Computed properties of LaBiIn2O6 (P-6m2)

LaBiIn2O6 was derived from YInO3 (P63/mmc) by making a 2 + 2 superlattice of Y and Bi (0001) planes (on the ordered crystal's own axes), then replacing Y by La.

VASP relaxed the cell in HSE06, with PBE PAW potentials (O, In_d, La, Bi_d), a 520 eV cutoff, Gaussian smearing of 0.02 eV, 25% exact exchange screened at 0.2 1/Å, and energies, forces and stresses corrected to twice the k-points along each axis by r2SCAN's change. A copy was also relaxed with r2SCAN (VASP).

Computing times, on virtual CPUs of a shared Intel Xeon server
Method | k-points | One run
HSE06 (VASP) | 4×4×1 | 29 min on 16 CPUs
r2SCAN (VASP) | 7×7×1 | 9.4 min on 2 CPUs
MGGAC (VASP) | 7×7×1 | 9.4 min on 2 CPUs
LAK (VASP) | 7×7×1 | 60 min on 1 CPU
r2SCANh (VASP) | 4×4×1 | 8.8 min on 16 CPUs
One run is the wall time to compute the 20-atom cell from scratch, at fixed geometry with those k-points, plus any analysis of its bands, orbitals and charges, which differs between methods. Semilocal runs correct the energies, forces and stresses of HSE06 (VASP) for a coarse k-mesh, and a single run's time leaves them out.

A machine-learned potential finds that this structure, once disturbed, distorts and gains at least 11 meV per atom. Spin-orbit coupling is left out of the properties listed below, though the crystal holds Bi. The HSE06 k-mesh is coarse, which can put its gap about 0.05 eV off.

The crystal is hexagonal (P-6m2). Its primitive cell in fractional coordinates:
a, b, c = 3.766, 3.766, 25.054 Å; α, β, γ = 90°, 90°, 120°
O 0 0 0.125
O 0 0 0.625
O 0 0 0.3751
O 0 0 0.8749
O 0.3333 0.6667 0.0414
O 0.3333 0.6667 0.5416
O 0.6667 0.3333 0.458
O 0.6667 0.3333 0.9589
O 0.6667 0.3333 0.2911
O 0.6667 0.3333 0.792
O 0.3333 0.6667 0.2086
O 0.3333 0.6667 0.7084
Bi 0 0 0.0002
Bi 0 0 0.2498
La 0 0 0.4998
La 0 0 0.7502
In 0.3333 0.6667 0.125
In 0.3333 0.6667 0.625
In 0.6667 0.3333 0.3747
In 0.6667 0.3333 0.8753

Method | Band gap (eV) | Formation energy (eV/atom) | Volume per atom (Å³)
HSE06 | 2.41 | −1.985 | 15.39
r2SCAN | 1.71 | −2.160 | 15.50

In HSE06 the gap is indirect.

At 0 K, the machine-learned potential SevenNet-l3i5 finds it unstable, with imaginary vibration in a supercell of 80 atoms (down to 123i cm⁻¹).